Relaxed structures: NaF5

Hydrostatic pressure was applied to NaF5. The atoms and the lattice relaxed at each pressure.

NaF5 (I41/amd), unstable to distortion according to a learned potential, relaxed in PBEsol (GPAW):
{"group": "I4_1/amd", "origin": 2, "cell": {"a": 5.477, "c": 10.709}, "sites": [["F", "4a", 0, 0.25, 0.875], ["F", "16h", 0, 0.1022, 0.1657], ["Na", "4b", 0, 0.25, 0.375]]}

NaF5 (I41/amd), unstable to distortion according to a learned potential, relaxed in SG4 (VASP):
{"group": "I4_1/amd", "origin": 2, "cell": {"a": 5.503, "c": 10.982}, "sites": [["F", "4a", 0, 0.25, 0.875], ["F", "16h", 0, 0.1028, 0.1671], ["Na", "4b", 0, 0.25, 0.375]]}

NaF5 (I41/amd), unstable to distortion according to a learned potential, relaxed in revTPSS (VASP):
{"group": "I4_1/amd", "origin": 2, "cell": {"a": 5.533, "c": 10.543}, "sites": [["F", "4a", 0, 0.25, 0.875], ["F", "16h", 0, 0.1021, 0.1636], ["Na", "4b", 0, 0.25, 0.375]]}

NaF5 (I41/amd), at 5 GPa, relaxed in r2SCAN (VASP):
{"group": "I4_1/amd", "origin": 2, "cell": {"a": 5.411, "c": 9.435}, "sites": [["F", "4a", 0, 0.25, 0.875], ["F", "16h", 0, 0.1014, 0.153], ["Na", "4b", 0, 0.25, 0.375]]}

NaF5 (I41/amd), at 5 GPa, relaxed in PBEsol (GPAW):
{"group": "I4_1/amd", "origin": 2, "cell": {"a": 5.391, "c": 9.662}, "sites": [["F", "4b", 0, 0.25, 0.375], ["F", "16h", 0, 0.1002, 0.6559], ["Na", "4a", 0, 0.25, 0.875]]}

NaF5 (I41/amd), at 5 GPa, relaxed in SG4 (VASP):
{"group": "I4_1/amd", "origin": 2, "cell": {"a": 5.407, "c": 9.791}, "sites": [["F", "4b", 0, 0.25, 0.375], ["F", "16h", 0, 0.1005, 0.6573], ["Na", "4a", 0, 0.25, 0.875]]}

NaF5 (I41/amd), at 10 GPa, relaxed in r2SCAN (VASP):
{"group": "I4_1/amd", "origin": 2, "cell": {"a": 5.334, "c": 9.05}, "sites": [["F", "4a", 0, 0.25, 0.875], ["F", "16h", 0, 0.0997, 0.1499], ["Na", "4b", 0, 0.25, 0.375]]}

NaF5 (I41/amd), at 10 GPa, relaxed in PBEsol (GPAW):
{"group": "I4_1/amd", "origin": 2, "cell": {"a": 5.319, "c": 9.184}, "sites": [["F", "4b", 0, 0.25, 0.375], ["F", "16h", 0, 0.0986, 0.6512], ["Na", "4a", 0, 0.25, 0.875]]}

NaF5 (I41/amd), at 10 GPa, relaxed in SG4 (VASP):
{"group": "I4_1/amd", "origin": 2, "cell": {"a": 5.332, "c": 9.266}, "sites": [["F", "4b", 0, 0.25, 0.375], ["F", "16h", 0, 0.0988, 0.6524], ["Na", "4a", 0, 0.25, 0.875]]}

NaF5 (I41/amd), at 20 GPa, relaxed in r2SCAN (VASP):
{"group": "I4_1/amd", "origin": 2, "cell": {"a": 5.218, "c": 8.618}, "sites": [["F", "4a", 0, 0.25, 0.875], ["F", "16h", 0, 0.0972, 0.1471], ["Na", "4b", 0, 0.25, 0.375]]}

NaF5 (I41/amd), at 20 GPa, relaxed in PBEsol (GPAW):
{"group": "I4_1/amd", "origin": 2, "cell": {"a": 5.207, "c": 8.687}, "sites": [["F", "4a", 0, 0.25, 0.875], ["F", "16h", 0, 0.0963, 0.1474], ["Na", "4b", 0, 0.25, 0.375]]}

NaF5 (I41/amd), at 20 GPa, relaxed in SG4 (VASP):
{"group": "I4_1/amd", "origin": 2, "cell": {"a": 5.217, "c": 8.723}, "sites": [["F", "4b", 0, 0.25, 0.375], ["F", "16h", 0, 0.0964, 0.648], ["Na", "4a", 0, 0.25, 0.875]]}

NaF5 (I41/amd), at 20 GPa, relaxed in revTPSS (VASP):
{"group": "I4_1/amd", "origin": 2, "cell": {"a": 5.246, "c": 8.653}, "sites": [["F", "4a", 0, 0.25, 0.875], ["F", "16h", 0, 0.0959, 0.1478], ["Na", "4b", 0, 0.25, 0.375]]}
